Crystal record: Al3In3N3P2As (P1)

Al3In3N3P2As was derived from Al6N3P2As (Pm; itself made from AlP by substitution) by making a 2 + 2 superlattice of Al and Ga (010) planes (on the ordered crystal's own axes), then replacing Ga by In.

Structure relaxed by r2SCAN in the program VASP. Relaxed separately: PBEsol (VASP) and the machine-learned potential PET-OMat-S.

Computing times, on virtual CPUs of a shared Intel Xeon server
Method | k-points | One run
r2SCAN (VASP) | 5×5×4 | 7.5 min on 16 CPUs
PBEsol (VASP) | 5×5×4 | 3.5 min on 16 CPUs
mBEEF (VASP) | 5×5×4 | 8.8 min on 12 CPUs
PET-OMat-S | n/a | under 1 s on 1 CPU
One run is the wall time to compute the 24-atom cell from scratch, at fixed geometry with those k-points, plus any analysis of its bands, orbitals and charges, which differs between methods.

The formation energy's elemental references include orthorhombic P. The density of states is a broadened average over interpolated bands, and can be 20% or more from the value at the Fermi level itself.

The crystal is triclinic (P1). Its primitive cell in extended XYZ format, in Å:
24
Lattice="-0.1696 6.3769 -0.0044 -0.0051 -0.0052 7.3885 8.8878 0.0391 -0.0062" pbc="T T T"
N 0.843 1.051 2.035
N 0.936 1.269 5.337
N 3.488 2.054 7.185
N 3.7 2.29 3.898
N 6.266 2.993 2.032
N 6.521 3.197 5.316
In 0.401 0.222 7.364
In 8.487 2.921 2.001
In 2.748 4.094 7.243
In 2.991 1.31 1.895
In 5.649 2.301 7.322
In 5.945 5.137 1.955
Al 0.403 0.277 3.733
Al 8.526 2.903 5.4
Al 2.904 4.008 3.786
Al 2.891 1.383 5.468
Al 5.637 2.378 3.756
Al 6.003 5.015 5.426
P 0.281 4.015 7.304
P 0.594 4.28 3.829
P 3.472 5.243 1.921
P 3.666 5.481 5.4
As 6.769 0.027 7.272
As 6.874 0.274 3.837

Property | r2SCAN | PBEsol | PET-OMat-S
Formation energy (eV/atom) | −0.498 | −0.371 | −0.359
Volume per atom (Å³) | 17.45 | 17.32 | 17.89
Bulk modulus (GPa) | n/a | n/a | 78
Density of states within 0.4 eV of E_F (states/eV per atom) | 0.03 | 0.05 | n/a

It has no band gap in r2SCAN.

At 0 K, PET-OMat-S finds a vibration that is very soft or unstable.